Relaxed structures: DyZnAl

In DyZnAl, a fraction x of the Dy atoms was replaced by Y. Every composition used one cell of 9 atoms with 3 of these sites, and the atoms and the lattice relaxed.

YZnAl (P-62m), relaxed in r2SCAN (VASP):
{"group": "P-62m", "cell": {"a": 6.983, "c": 4.282}, "sites": [["Al", "3g", 0, 0.759, 0.5], ["Y", "3f", 0, 0.4181, 0], ["Zn", "1a", 0, 0, 0], ["Zn", "2d", "1/3", "2/3", 0.5]]}
